Monoclinic Ge4S5Se3 from first principles

This crystal was built from Sn4S5Se3 (Cm; itself made from SnS2 by substitution) by replacing Sn by Ge.

Method
We optimised the atoms and lattice with plane-wave PBEsol in VASP, keeping the symmetry. For comparison we relaxed it with the machine-learned potential SevenNet-0.

Computing times, on virtual CPUs of a shared server
Method | k-points | One run
PBEsol (VASP) | 6×6×6 | 2.5 min on 6 CPUs
SevenNet-0 | n/a | under 1 s on 1 CPU
One run is the wall time to compute the 12-atom cell from scratch, at fixed geometry with those k-points, plus any analysis of its bands, orbitals and charges, which differs between methods.

The density of states is a broadened average over interpolated bands, and can be 20% or more from the value at the Fermi level itself. The orbitals' densities at the program's own Fermi level add up to more than the PBEsol density of states. Two such values in three are over 10% too low, and some by half. The formation energy's elemental references include the S8 molecule.

Structure
The crystal is monoclinic (Cm). Its primitive cell in fractional coordinates:
a, b, c = 6.98, 6.98, 7.062 Å; α, β, γ = 119.88°, 119.88°, 59.32°
S 0.8676 0.3791 0.6215
S 0.3837 0.3837 0.1424
S 0.3791 0.8676 0.6215
S 0.8735 0.8735 0.1308
S 0.8724 0.8724 0.6093
Se 0.3726 0.3726 0.6328
Se 0.3594 0.8847 0.1204
Se 0.8847 0.3594 0.1204
Ge 0.127 0.6274 0.375
Ge 0.6259 0.6259 0.3814
Ge 0.6268 0.6268 0.8697
Ge 0.6274 0.127 0.375

Properties
Property | PBEsol | SevenNet-0
Formation energy (eV/atom) | −0.201 | −0.218
Volume per atom (Å³) | 20.20 | 21.66
Bulk modulus (GPa) | n/a | 37
Density of states within 0.4 eV of E_F (states/eV per atom) | 0.25 | n/a

It has no band gap in PBEsol, and the states at the Fermi level are mainly Se p and S p.

Stability
At 0 K, SevenNet-0 finds no imaginary vibration at the zone centre.